LaPd2P (Cmmm)

This crystal was built from LaRh2P (Cmmm) by replacing Rh by Pd.

Structure relaxed by PBEsol in the program VASP. Relaxed separately: the machine-learned potential MACE-MPA-0.

Computing times, on virtual CPUs of a shared Intel Xeon server
Method | k-points | One run
PBEsol (VASP) | 10×10×10 | 3 min on 6 CPUs
MACE-MPA-0 | n/a | under 1 s on 1 CPU
One run is the wall time to compute the 8-atom cell from scratch, at fixed geometry with those k-points, plus any analysis of its bands, orbitals and charges, which differs between methods.

The formation energy's elemental references include orthorhombic P. The density of states is a broadened average over interpolated bands, and can be 20% or more from the value at the Fermi level itself.

The crystal is orthorhombic (Cmmm). Its primitive cell in JSON:
{"lattice_angstrom": [[4.0692, 0.0, 0.0], [0.0, 0.0, 4.0224], [2.0346, -9.2634, 0.0]], "species": ["P", "P", "Pd", "Pd", "Pd", "Pd", "La", "La"], "fractional": [[0.0756, 0.5, 0.8489], [0.9244, 0.5, 0.1511], [0.0, 0.0, 0.0], [0.5, 0.5, 0.0], [0.2031, 0.5, 0.5939], [0.7969, 0.5, 0.4061], [0.36, 0.0, 0.28], [0.64, 0.0, 0.72]]}

Property | PBEsol | MACE-MPA-0
Formation energy (eV/atom) | −1.029 | −0.998
Volume per atom (Å³) | 18.95 | 19.81
Bulk modulus (GPa) | n/a | 105
Density of states at E_F (states/eV per atom) | 0.39 | n/a

It has no band gap in PBEsol.

At 0 K, MACE-MPA-0 finds no imaginary vibration in a supercell of 32 atoms.